Relaxed structures: Ga2NP

One point defect at a time was put into Ga2NP: P-on-N antisite; N-on-P antisite; N interstitial. The perfect cell has 28 atoms. Its lattice was held, and the atoms relaxed.

A neutral P-on-N antisite in Ga2NP (R3m), 28-atom cell, relaxed in PBEsol (VASP):
{"group": "R3", "cell": {"a": 9.286, "c": 17.481}, "sites": [["Ga", "3a", 0, 0, 0.4891], ["Ga", "3a", 0, 0, 0.9949], ["Ga", "9b", 0.0465, 0.8109, 0.682], ["Ga", "9b", 0.054, 0.785, 0.1592], ["Ga", "9b", 0.138, 0.4278, 0.4895], ["Ga", "9b", 0.1451, 0.4291, 0.012], ["N", "9b", 0.0394, 0.8104, 0.7931], ["N", "9b", 0.1483, 0.4369, 0.1236], ["P", "3a", 0, 0, 0.1246], ["P", "3a", 0, 0, 0.6238], ["P", "9b", 0.0496, 0.8068, 0.2918], ["P", "9b", 0.1365, 0.4192, 0.6213]]}

A neutral N-on-P antisite in Ga2NP (R3m), 28-atom cell, relaxed in PBEsol (VASP):
{"group": "R3", "cell": {"a": 9.286, "c": 17.481}, "sites": [["Ga", "3a", 0, 0, 0.2194], ["Ga", "3a", 0, 0, 0.7259], ["Ga", "9b", 0.0407, 0.8304, 0.3865], ["Ga", "9b", 0.0442, 0.8066, 0.8691], ["Ga", "9b", 0.143, 0.4309, 0.2039], ["Ga", "9b", 0.1502, 0.4286, 0.7295], ["N", "3a", 0, 0, 0.3404], ["N", "3a", 0, 0, 0.8378], ["N", "9b", 0.0456, 0.8149, 0.501], ["N", "9b", 0.1464, 0.4309, 0.8423], ["P", "9b", 0.0552, 0.8114, 0.0044], ["P", "9b", 0.1409, 0.4225, 0.3388]]}

A neutral N interstitial in Ga2NP (R3m), 28-atom cell, relaxed in PBEsol (VASP):
29
Lattice="-1.7549 5.066 -5.8269 -5.2647 1.0132 5.8269 3.5098 4.0528 5.8269" pbc="T T T"
N -2.226 4.674 -4.01
N -1.23 5.387 -3.341
P -3.469 4.045 -0.796
P 0.01 3.995 -0.726
P -1.77 7.166 -0.706
Ga 1.583 8.983 -0.017
Ga -0.05 6.038 0.215
Ga -3.508 6.063 0.215
Ga -1.747 3.006 0.279
N -1.735 3.017 2.219
N -0.062 6.001 2.151
N -3.371 6.068 2.152
Ga -1.72 5.021 2.722
Ga 1.778 5.183 2.675
Ga -0.209 7.976 2.695
Ga -3.52 8.124 2.684
Ga -3.503 2.035 2.795
Ga 0.144 2.202 2.809
Ga -5.035 5.138 2.785
P 1.647 5.113 4.986
P -3.527 7.942 4.973
P -1.788 5.08 5.075
P -3.577 1.99 5.15
Ga -3.504 4.044 6.115
Ga -0.041 4.105 6.113
Ga -1.713 7.131 6.072
N -0.097 4.079 8.042
N -3.438 4.19 8.041
N -1.703 7.172 8.015
